Relaxed structures: Sr2Cu2ZnO2S2

In Sr2Cu2ZnO2S2, every Sr atom was replaced by Ca, Ba or Pb. Each began in the structure of Sr2Cu2ZnO2S2, and the atoms and the lattice relaxed within its symmetry.

Sr2Cu2ZnO2S2 (I4/mmm), relaxed in HSE06 (VASP):
{"group": "I4/mmm", "cell": {"a": 4.013, "c": 17.806}, "sites": [["Cu", "4d", 0, 0.5, 0.25], ["O", "4c", 0, 0.5, 0], ["S", "4e", 0, 0, 0.1729], ["Sr", "4e", 0, 0, 0.4085], ["Zn", "2a", 0, 0, 0]]}

Sr2Cu2ZnO2S2 (I4/mmm), relaxed in PBEsol (Quantum ESPRESSO):
{"group": "I4/mmm", "cell": {"a": 3.969, "c": 17.423}, "sites": [["Cu", "4d", 0, 0.5, 0.25], ["O", "4c", 0, 0.5, 0], ["S", "4e", 0, 0, 0.1736], ["Sr", "4e", 0, 0, 0.4073], ["Zn", "2a", 0, 0, 0]]}

Sr2Cu2ZnO2S2 (I4/mmm), relaxed in LDA+U (VASP):
{"group": "I4/mmm", "cell": {"a": 3.862, "c": 17.425}, "sites": [["Cu", "4d", 0, 0.5, 0.25], ["O", "4c", 0, 0.5, 0], ["S", "4e", 0, 0, 0.1729], ["Sr", "4e", 0, 0, 0.4073], ["Zn", "2a", 0, 0, 0]]}

Ca2Cu2ZnO2S2 (I4/mmm), relaxed in PBEsol (Quantum ESPRESSO):
{"group": "I4/mmm", "cell": {"a": 3.895, "c": 16.748}, "sites": [["Ca", "4e", 0, 0, 0.4111], ["Cu", "4d", 0, 0.5, 0.25], ["O", "4c", 0, 0.5, 0], ["S", "4e", 0, 0, 0.1685], ["Zn", "2a", 0, 0, 0]]}

Ca2Cu2ZnO2S2 (I4/mmm), relaxed in LDA+U (VASP):
{"group": "I4/mmm", "cell": {"a": 3.772, "c": 16.7}, "sites": [["Ca", "4e", 0, 0, 0.4118], ["Cu", "4d", 0, 0.5, 0.25], ["O", "4c", 0, 0.5, 0], ["S", "4e", 0, 0, 0.1668], ["Zn", "2a", 0, 0, 0]]}

Ba2Cu2ZnO2S2 (I4/mmm), unstable to distortion according to a learned potential, relaxed in PBEsol (Quantum ESPRESSO):
{"group": "I4/mmm", "cell": {"a": 4.047, "c": 18.483}, "sites": [["Ba", "4e", 0, 0, 0.403], ["Cu", "4d", 0, 0.5, 0.25], ["O", "4c", 0, 0.5, 0], ["S", "4e", 0, 0, 0.1808], ["Zn", "2a", 0, 0, 0]]}

Ba2Cu2ZnO2S2 (I4/mmm), unstable to distortion according to a learned potential, relaxed in r2SCAN (VASP):
{"group": "I4/mmm", "cell": {"a": 4.079, "c": 18.766}, "sites": [["Ba", "4e", 0, 0, 0.404], ["Cu", "4d", 0, 0.5, 0.25], ["O", "4c", 0, 0.5, 0], ["S", "4e", 0, 0, 0.1807], ["Zn", "2a", 0, 0, 0]]}

Ba2Cu2ZnO2S2 (I4/mmm), unstable to distortion according to a learned potential, relaxed in LDA+U (VASP):
{"group": "I4/mmm", "cell": {"a": 3.942, "c": 18.431}, "sites": [["Ba", "4e", 0, 0, 0.4034], ["Cu", "4d", 0, 0.5, 0.25], ["O", "4c", 0, 0.5, 0], ["S", "4e", 0, 0, 0.18], ["Zn", "2a", 0, 0, 0]]}

Pb2Cu2ZnO2S2 (I4/mmm), unstable to distortion according to a learned potential, relaxed in PBEsol (Quantum ESPRESSO):
{"group": "I4/mmm", "cell": {"a": 4.006, "c": 17.216}, "sites": [["Cu", "4d", 0, 0.5, 0.25], ["O", "4c", 0, 0.5, 0], ["Pb", "4e", 0, 0, 0.404], ["S", "4e", 0, 0, 0.1744], ["Zn", "2a", 0, 0, 0]]}

Pb2Cu2ZnO2S2 (I4/mmm), unstable to distortion according to a learned potential, relaxed in r2SCAN (VASP):
{"group": "I4/mmm", "cell": {"a": 4.029, "c": 17.628}, "sites": [["Cu", "4d", 0, 0.5, 0.25], ["O", "4c", 0, 0.5, 0], ["Pb", "4e", 0, 0, 0.4053], ["S", "4e", 0, 0, 0.1748], ["Zn", "2a", 0, 0, 0]]}

Pb2Cu2ZnO2S2 (I4/mmm), unstable to distortion according to a learned potential, relaxed in LDA+U (VASP):
{"group": "I4/mmm", "cell": {"a": 3.889, "c": 17.359}, "sites": [["Cu", "4d", 0, 0.5, 0.25], ["O", "4c", 0, 0.5, 0], ["Pb", "4e", 0, 0, 0.4051], ["S", "4e", 0, 0, 0.1735], ["Zn", "2a", 0, 0, 0]]}

Ba2Cu2ZnO2S2 (I4/mmm), held on the lattice of Sr2Cu2ZnO2S2, relaxed in HSE06 (VASP):
{"group": "I4/mmm", "cell": {"a": 4.013, "c": 17.808}, "sites": [["Ba", "4e", 0, 0, 0.4027], ["Cu", "4d", 0, 0.5, 0.25], ["O", "4c", 0, 0.5, 0], ["S", "4e", 0, 0, 0.1773], ["Zn", "2a", 0, 0, 0]]}

Ba2Cu2ZnO2S2 (I4/mmm), held on the lattice of Sr2Cu2ZnO2S2, relaxed in PBEsol (Quantum ESPRESSO):
{"group": "I4/mmm", "cell": {"a": 3.969, "c": 17.422}, "sites": [["Ba", "4e", 0, 0, 0.4009], ["Cu", "4d", 0, 0.5, 0.25], ["O", "4c", 0, 0.5, 0], ["S", "4e", 0, 0, 0.1782], ["Zn", "2a", 0, 0, 0]]}

Ba2Cu2ZnO2S2 (I4/mmm), held on the lattice of Sr2Cu2ZnO2S2, relaxed in r2SCAN (VASP):
{"group": "I4/mmm", "cell": {"a": 3.998, "c": 17.775}, "sites": [["Ba", "4e", 0, 0, 0.4021], ["Cu", "4d", 0, 0.5, 0.25], ["O", "4c", 0, 0.5, 0], ["S", "4e", 0, 0, 0.1786], ["Zn", "2a", 0, 0, 0]]}

Ba2Cu2ZnO2S2 (I4/mmm), held on the lattice of Sr2Cu2ZnO2S2, relaxed in LDA+U (VASP):
{"group": "I4/mmm", "cell": {"a": 3.862, "c": 17.425}, "sites": [["Ba", "4e", 0, 0, 0.4014], ["Cu", "4d", 0, 0.5, 0.25], ["O", "4c", 0, 0.5, 0], ["S", "4e", 0, 0, 0.1778], ["Zn", "2a", 0, 0, 0]]}
